Au3AgSn4 (Pmma)

This crystal was derived from Au3CuSn4 (Pmma; itself made from AuSn by substitution) by replacing Cu by Ag.

The geometry is from PBEsol (VASP, 500 eV cutoff) under symmetry constraints. Values from the machine-learned potential MACE-MPA-0 follow a separate relaxation.

Computing times, on virtual CPUs of a shared server
Method | k-points | One run
PBEsol (VASP) | 6×7×2 | 2.3 min on 12 CPUs
MS2 (VASP) | 6×7×2 | 10 min on 16 CPUs
MACE-MPA-0 | n/a | under 1 s on 1 CPU
One run is the wall time to compute the 16-atom cell from scratch, at fixed geometry with those k-points, plus any analysis of its bands, orbitals and charges, which differs between methods.

The density of states is a broadened average over interpolated bands, and can be 20% or more from the value at the Fermi level itself.

Method | Formation energy (eV/atom) | Volume per atom (Å³) | Bulk modulus (GPa) | Density of states within 0.4 eV of E_F (states/eV per atom)
PBEsol | −0.159 | 22.51 | n/a | 0.37
MACE-MPA-0 | −0.131 | 23.91 | 66 | n/a

It has no band gap in PBEsol.

At 0 K, MACE-MPA-0 finds no imaginary vibration in a supercell of 64 atoms.

The crystal is orthorhombic (Pmma). Its primitive cell in fractional coordinates:
a, b, c = 5.531, 4.29, 15.177 Å; α, β, γ = 90°, 90°, 90°
Ag 0.5 0 0.5
Ag 0 0 0.5
Sn 0.25 0.5 0.0846
Sn 0.75 0 0.1652
Sn 0.25 0 0.3347
Sn 0.75 0.5 0.4142
Sn 0.25 0.5 0.5858
Sn 0.75 0 0.6653
Sn 0.25 0 0.8348
Sn 0.75 0.5 0.9154
Au 0.5 0 0
Au 0 0 0
Au 0.5 0.5 0.2494
Au 0 0.5 0.2494
Au 0.5 0.5 0.7506
Au 0 0.5 0.7506